RuCo2Cu (R3m)

The starting structure is that of Co (Fm-3m), with 1/4 of the Co replaced by Cu and 1/4 of the Co replaced by Ru in one ordered arrangement.

r2SCAN: meta-GGA DFT (our DFT code), gave the structure
PBEsol: plane-wave DFT (our DFT code), relaxed for itself
SevenNet-l3i5: machine-learned potential, relaxed for itself
optB88-vdW: plane-wave DFT (VASP), at the r2SCAN geometry

Computing times, on virtual CPUs of a shared AMD EPYC server
Method | k-points | One run
r2SCAN (our DFT code) | 17×17×17 | 4.6 min on 16 CPUs
PBEsol (our DFT code) | 17×17×17 | 4.5 min on 16 CPUs
optB88-vdW (VASP) | 17×17×17 | not given
r2SCAN (our DFT code, second run) | 17×17×17 | 2 min on 8 CPUs
MS0 (VASP) | 17×17×17 | not given
MS1 (VASP) | 17×17×17 | not given
SevenNet-l3i5 | n/a | under 1 s on 1 CPU
PBEsol+DMFT (w2dynamics) | 16×16×16 | not given
One run is the wall time to compute the 8-atom cell from scratch, at fixed geometry with those k-points, plus any analysis of its bands, orbitals and charges, which differs between methods. DMFT's k-points and times are for primitive cells, which can have fewer atoms, and one run covers its bands and all the iterations of its loop.

r2SCAN tends to overstate a metal's moments. The density of states is a broadened average over interpolated bands, and can be 20% or more from the value at the Fermi level itself. Bulk RuCo2Cu was computed with parallel spins. At its relaxed geometry under PBEsol, the lower of two antiparallel starts ends within 15 meV per magnetic atom, so the true order is left open. That test may not hold for r2SCAN, which finds much larger moments.

The crystal is trigonal (R3m). Its primitive cell in POSCAR format:
RuCo2Cu
1.0
1.2873 2.2297 0
-1.2873 2.2297 0
0 -1.4865 16.6874
Co Cu Ru
4 2 2
Direct
0.3773 0.3773 0.1318
0.7496 0.7496 0.2487
0.4988 0.4988 0.4964
0.6253 0.6253 0.876
0.1241 0.1241 0.3724
0.2509 0.2509 0.7527
0.0007 0.0007 0.002
0.8734 0.8734 0.6201

Formation energy (eV/atom): r2SCAN gives 0.184, PBEsol gives 0.189, SevenNet-l3i5 gives 0.158
Bulk modulus (GPa): SevenNet-l3i5 gives 194
Density of states within 0.4 eV of E_F (states/eV per atom): r2SCAN gives 0.86, PBEsol gives 1.19, optB88-vdW gives 1.27

At 0 K, SevenNet-l3i5 finds no imaginary vibration at the zone centre. In r2SCAN it is unstable against its elements.